Relaxed structures: Pt5Cu4

One point defect at a time was put into Pt5Cu4: Cu vacancy (site 2 of 4); Pt vacancy (site 2 of 5); Pt vacancy (site 5 of 5). The perfect cell has 36 atoms. Its lattice was held, and the atoms relaxed.

Pt5Cu4 (P1), relaxed in r2SCAN:
36
Lattice="-4.6294 3.1787 -5.7656 4.7154 3.1906 -5.7569 -1.4844 -6.0403 -5.7762" pbc="T T T"
Pt 0.195 -0.718 -15.261
Cu -2.193 0.473 -14.659
Cu 0.16 1.636 -14.026
Cu -2.999 -1.817 -13.404
Cu 1.674 -1.811 -13.399
Pt -0.709 -0.582 -12.798
Pt 0.054 4.03 -12.791
Cu -3.014 0.578 -12.174
Cu 1.659 0.584 -12.17
Pt -0.676 1.757 -11.531
Pt -3.765 -1.677 -10.854
Pt 0.908 -1.672 -10.85
Pt 1.671 2.941 -10.842
Pt -1.447 -0.5 -10.143
Pt 3.225 -0.494 -10.138
Pt -0.684 4.112 -10.135
Pt 0.152 -3.902 -9.5
Pt -3.757 0.704 -9.497
Pt 0.916 0.71 -9.492
Cu -2.236 -2.712 -8.898
Cu -1.472 1.901 -8.89
Cu 3.2 1.907 -8.886
Cu 0.117 -1.548 -8.265
Cu 0.881 3.064 -8.257
Cu -2.278 -0.39 -7.635
Cu 2.394 -0.384 -7.631
Pt -0.752 -3.767 -7.037
Pt 0.011 0.846 -7.029
Cu -2.293 2.006 -6.406
Cu 2.38 2.012 -6.401
Pt -0.719 -1.427 -5.77
Pt 0.044 3.185 -5.762
Pt 1.628 -0.244 -5.081
Pt -0.727 0.928 -4.374
Cu 0.838 -0.12 -2.496
Pt 0.001 0 -0.001

Pt5Cu4 (P1), relaxed in PBEsol:
36
Lattice="-4.6056 3.1607 -5.7365 4.6902 3.1736 -5.7264 -1.4781 -6.0048 -5.7452" pbc="T T T"
Pt -1.392 0.327 -17.202
Pt 0.19 -0.708 -15.187
Cu -2.183 0.474 -14.58
Cu 0.155 1.629 -13.952
Cu -2.985 -1.804 -13.333
Cu 1.663 -1.798 -13.328
Pt -0.704 -0.583 -12.73
Pt 0.056 4.003 -12.723
Cu -2.999 0.574 -12.112
Cu 1.649 0.581 -12.107
Pt -1.434 -2.84 -11.471
Pt -0.674 1.746 -11.464
Pt -3.747 -1.665 -10.797
Pt 0.901 -1.659 -10.792
Pt 1.662 2.927 -10.785
Pt -1.443 -0.493 -10.092
Pt 3.205 -0.486 -10.087
Pt -0.683 4.093 -10.086
Pt 0.147 -3.876 -9.456
Pt -3.74 0.704 -9.454
Pt 0.907 0.71 -9.449
Cu -2.225 -2.693 -8.848
Cu -1.465 1.893 -8.841
Cu 3.183 1.899 -8.836
Cu 0.113 -1.538 -8.221
Cu 0.873 3.048 -8.214
Cu -2.267 -0.385 -7.595
Cu 2.381 -0.379 -7.59
Pt -0.746 -3.75 -6.999
Pt 0.014 0.836 -6.992
Cu -2.281 1.993 -6.374
Cu 2.367 1.999 -6.369
Pt -0.716 -1.421 -5.733
Pt 1.619 -0.24 -5.054
Pt -0.725 0.926 -4.354
Cu 0.831 -0.119 -2.483

A neutral Cu vacancy (site 2 of 4) in Pt5Cu4 (P1), 36-atom cell, relaxed in r2SCAN:
35
Lattice="-4.6294 3.1787 -5.7656 4.7154 3.1906 -5.7569 -1.4844 -6.0403 -5.7762" pbc="T T T"
Cu -2.193 0.474 -14.66
Cu -3.004 -1.823 -13.399
Cu 1.682 -1.813 -13.406
Pt -0.705 -0.588 -12.806
Pt 0.061 4.044 -12.779
Cu -3.013 0.575 -12.167
Cu 1.663 0.584 -12.169
Pt -0.673 1.758 -11.537
Pt -3.765 -1.701 -10.858
Pt 0.91 -1.677 -10.853
Pt -1.448 -0.505 -10.15
Pt 3.227 -0.496 -10.139
Pt -0.681 4.114 -10.136
Pt -4.514 -3.912 -9.523
Pt 0.147 -3.906 -9.497
Pt -3.753 0.705 -9.479
Pt 0.914 0.715 -9.484
Cu -2.232 -2.718 -8.899
Cu -1.469 1.898 -8.885
Cu 3.202 1.912 -8.89
Cu -4.548 -1.553 -8.27
Cu 0.116 -1.545 -8.264
Cu 0.869 3.064 -8.253
Cu -2.274 -0.369 -7.628
Cu 2.393 -0.381 -7.628
Pt -0.74 -3.777 -7.027
Pt 0 0.858 -7.022
Cu 2.378 2.014 -6.399
Pt -0.723 -1.419 -5.771
Pt -4.605 3.168 -5.766
Pt 0.022 3.178 -5.766
Pt -3.045 -0.235 -5.096
Pt 1.625 -0.246 -5.072
Pt -0.747 0.941 -4.407
Cu 0.831 -0.124 -2.489

A neutral Cu vacancy (site 2 of 4) in Pt5Cu4 (P1), 36-atom cell, relaxed in PBEsol:
35
Lattice="-4.6056 3.1607 -5.7365 4.6902 3.1736 -5.7264 -1.4781 -6.0048 -5.7452" pbc="T T T"
Cu -2.182 0.474 -14.581
Cu 0.16 1.63 -13.954
Cu -2.989 -1.811 -13.328
Cu 1.671 -1.799 -13.334
Pt -0.7 -0.589 -12.738
Pt 0.066 4.015 -12.714
Cu -2.998 0.571 -12.107
Cu 1.653 0.581 -12.106
Pt -0.67 1.747 -11.469
Pt -3.746 -1.688 -10.802
Pt 0.903 -1.664 -10.795
Pt -1.444 -0.497 -10.099
Pt 3.206 -0.488 -10.088
Pt -0.68 4.094 -10.086
Pt -4.494 -3.886 -9.479
Pt 0.142 -3.879 -9.453
Pt -3.738 0.704 -9.439
Pt 0.905 0.716 -9.441
Cu -2.223 -2.699 -8.849
Cu -1.465 1.89 -8.833
Cu 3.184 1.904 -8.84
Cu 0.112 -1.534 -8.22
Cu 0.862 3.047 -8.21
Cu -2.264 -0.364 -7.589
Cu 2.38 -0.375 -7.587
Pt -0.735 -3.76 -6.99
Pt 0.001 0.847 -6.984
Cu 2.367 2.001 -6.367
Pt -0.72 -1.413 -5.734
Pt -4.58 3.147 -5.731
Pt 0.023 3.158 -5.729
Pt -3.029 -0.231 -5.07
Pt 1.616 -0.242 -5.046
Pt -0.744 0.938 -4.384
Cu 0.826 -0.124 -2.474

A neutral Pt vacancy (site 2 of 5) in Pt5Cu4 (P1), 36-atom cell, relaxed in r2SCAN:
35
Lattice="-4.6294 3.1787 -5.7656 4.7154 3.1906 -5.7569 -1.4844 -6.0403 -5.7762" pbc="T T T"
Pt 0.166 -0.741 -15.288
Cu -2.185 0.476 -14.662
Cu -2.99 -1.817 -13.417
Pt -0.69 -0.562 -12.794
Cu -3.011 0.576 -12.148
Pt -0.665 1.807 -11.577
Pt -1.449 -2.842 -11.538
Pt 0.921 -1.671 -10.853
Pt -3.78 -1.675 -10.837
Pt -0.679 4.102 -10.214
Pt -1.46 -0.488 -10.123
Pt 3.231 -0.48 -10.102
Pt 0.159 -3.898 -9.5
Pt 0.913 0.731 -9.501
Pt -3.792 0.713 -9.385
Cu -2.241 -2.717 -8.896
Cu -1.485 1.895 -8.887
Cu 3.223 1.887 -8.847
Cu 0.12 -1.55 -8.261
Cu -4.547 -1.535 -8.255
Cu 0.883 3.063 -8.266
Cu -2.281 -0.387 -7.628
Cu 2.42 -0.344 -7.623
Cu 3.157 4.203 -7.626
Pt -0.756 -3.788 -7.027
Pt 0.023 0.849 -7.024
Cu -3.051 -2.59 -6.407
Cu -2.319 1.99 -6.43
Cu 2.406 1.998 -6.4
Pt -0.717 -1.431 -5.752
Pt -4.625 3.103 -5.814
Pt -3.073 -0.209 -5.163
Pt 1.642 -0.253 -5.08
Pt -0.732 0.919 -4.373
Cu 0.821 -0.142 -2.487

A neutral Pt vacancy (site 2 of 5) in Pt5Cu4 (P1), 36-atom cell, relaxed in PBEsol:
35
Lattice="-4.6056 3.1607 -5.7365 4.6902 3.1736 -5.7264 -1.4781 -6.0048 -5.7452" pbc="T T T"
Pt 0.163 -0.728 -15.212
Cu -2.176 0.476 -14.582
Cu 0.161 1.651 -13.935
Cu -2.976 -1.804 -13.347
Pt -0.686 -0.565 -12.727
Cu -2.996 0.573 -12.088
Pt -1.442 -2.828 -11.47
Pt -0.664 1.792 -11.503
Pt -3.759 -1.663 -10.783
Pt 0.913 -1.66 -10.796
Pt -0.68 4.084 -10.159
Pt -1.453 -0.478 -10.076
Pt 3.211 -0.478 -10.057
Pt 0.152 -3.872 -9.458
Pt 0.908 0.729 -9.458
Pt -3.774 0.709 -9.348
Cu -2.23 -2.696 -8.847
Cu -1.476 1.887 -8.838
Cu 3.205 1.88 -8.798
Cu 0.116 -1.539 -8.216
Cu 0.875 3.047 -8.223
Cu -2.269 -0.383 -7.588
Cu 2.412 -0.342 -7.582
Cu 3.14 4.186 -7.587
Pt -0.749 -3.768 -6.991
Pt 0.027 0.837 -6.988
Cu -3.036 -2.578 -6.376
Cu -2.305 1.977 -6.399
Cu 2.393 1.984 -6.367
Pt -4.601 3.088 -5.776
Pt -0.716 -1.425 -5.713
Pt -3.058 -0.208 -5.13
Pt 1.63 -0.252 -5.05
Pt -0.731 0.918 -4.354
Cu 0.815 -0.139 -2.475

A neutral Pt vacancy (site 5 of 5) in Pt5Cu4 (P1), 36-atom cell, relaxed in r2SCAN:
35
Lattice="-4.6294 3.1787 -5.7656 4.7154 3.1906 -5.7569 -1.4844 -6.0403 -5.7762" pbc="T T T"
Pt 0.189 -0.709 -15.247
Cu -2.196 0.473 -14.653
Cu -3 -1.793 -13.39
Cu 1.669 -1.815 -13.395
Pt -0.719 -0.576 -12.75
Pt 0.071 4.02 -12.817
Cu 1.654 0.586 -12.165
Cu -2.994 0.56 -12.133
Pt -1.434 -2.813 -11.514
Pt -0.69 1.726 -11.507
Pt -3.715 -1.66 -10.826
Pt 0.874 -1.651 -10.843
Pt 1.657 2.945 -10.825
Pt 3.228 -0.503 -10.137
Pt -0.692 4.11 -10.137
Pt 0.139 -3.879 -9.514
Pt -3.685 0.666 -9.516
Pt 0.87 0.68 -9.526
Cu -2.223 -2.684 -8.913
Cu -1.469 1.871 -8.916
Cu 3.191 1.892 -8.89
Cu -4.538 -1.552 -8.266
Cu 0.078 -1.528 -8.295
Cu 0.865 3.06 -8.248
Cu -2.262 -0.388 -7.66
Cu 2.39 -0.382 -7.633
Pt 0.007 0.839 -7.058
Pt -0.743 -3.765 -7.034
Cu -2.288 2.019 -6.398
Cu 2.386 2.014 -6.399
Pt -0.726 -1.425 -5.769
Pt -4.625 3.173 -5.778
Pt 1.626 -0.258 -5.079
Pt -0.731 0.932 -4.378
Cu 0.843 -0.133 -2.508

A neutral Pt vacancy (site 5 of 5) in Pt5Cu4 (P1), 36-atom cell, relaxed in PBEsol:
35
Lattice="-4.6056 3.1607 -5.7365 4.6902 3.1736 -5.7264 -1.4781 -6.0048 -5.7452" pbc="T T T"
Pt 0.182 -0.7 -15.175
Cu -2.187 0.475 -14.574
Cu -2.986 -1.785 -13.322
Cu 1.658 -1.798 -13.325
Pt -0.714 -0.577 -12.686
Pt 0.072 3.99 -12.747
Cu -2.981 0.558 -12.076
Cu 1.645 0.582 -12.103
Pt -1.429 -2.797 -11.447
Pt -0.69 1.712 -11.438
Pt -3.7 -1.648 -10.774
Pt 0.867 -1.638 -10.785
Pt 1.648 2.928 -10.771
Pt 3.207 -0.492 -10.086
Pt -0.69 4.091 -10.089
Pt 0.136 -3.855 -9.469
Pt -3.671 0.668 -9.474
Pt 0.861 0.682 -9.475
Cu -2.212 -2.663 -8.866
Cu -1.462 1.862 -8.863
Cu 3.176 1.884 -8.842
Cu 0.075 -1.518 -8.25
Cu -4.52 -1.543 -8.223
Cu 0.859 3.045 -8.206
Cu -2.249 -0.382 -7.622
Cu 2.377 -0.379 -7.591
Pt -0.738 -3.749 -6.998
Pt 0.012 0.834 -7.014
Cu -2.277 2.004 -6.367
Cu 2.375 2.002 -6.367
Pt -0.72 -1.418 -5.732
Pt -4.601 3.154 -5.74
Pt 1.618 -0.252 -5.05
Pt -0.73 0.931 -4.357
Cu 0.833 -0.132 -2.493
